Tetragonal Ti4MnTl2 from first principles

The starting structure is that of Ti4FeBi2 (I4/m), with Fe replaced by Mn, and Bi replaced by Tl.

Method
VASP relaxed the atoms and the lattice in PBE, with PBE PAW potentials (Ti_pv, Mn_pv, Tl_d), a 520 eV cutoff, Gaussian smearing of 0.1 eV and 6×6×6 k-points along the computed cell's own vectors. The spins are collinear and spin–orbit coupling is left out, so no moment has an orbital part. An atom's moment is the part within a sphere round it, so the atoms' moments needn't add up to the cell's.

Computing times, on virtual CPUs of a shared server
Method | k-points | Work | Runs | Total CPU time
PBE (VASP) | 6×6×6 | 1 cell of 14 atoms, relaxed | 6 | 12 h
A total includes any relaxation, mostly from another method's geometry, and further runs for band edges, spin states, other properties or references, whose cells and meshes can differ.

The PBE formation energy is against the pure elements, each relaxed by the same method, and has no fitted corrections. In a test on known compounds, such values lay typically 0.05 eV per atom from measured enthalpies, and over 0.18 in one case of ten. It doesn't show whether the crystal is stable against other compounds.

Results
Net spin moment of the 14-atom cell: PBE gives 0.00 μB
Formation energy: PBE gives −0.019 eV/atom
Volume: PBE gives 19.80 Å³ per atom

In PBE the state given has no atom with a moment of 0.1 μB or more, and no gap or one of under 0.1 eV. Its spins started with sizes of 4 μB on Mn. The crystal was first relaxed from a start with parallel spins, and two other patterns of signs were then tried at that geometry. Both ended with much the same moments as the first. An order that wasn't tried may lie lower. The relaxation kept the symmetry of the atoms and their starting spins. Any distortions of under 0.02 Å were then averaged out. The crystal started in the space group I4/m and ended in I4/mcm.

Structure
The crystal is tetragonal, I4/mcm (No. 140), with a = 10.442 Å, c = 5.084 Å. These and the sites are of the conventional cell, and the computed one has 14 atoms.

Element | Site | Position | Spin moment in PBE (μB)
Ti | 16k | 0.1864, 0.0811, 0 | 0.00
Mn | 4a | 0, 0, 1/4 | 0.00
Tl | 8h | 0.1364, 0.3636, 0 | 0.00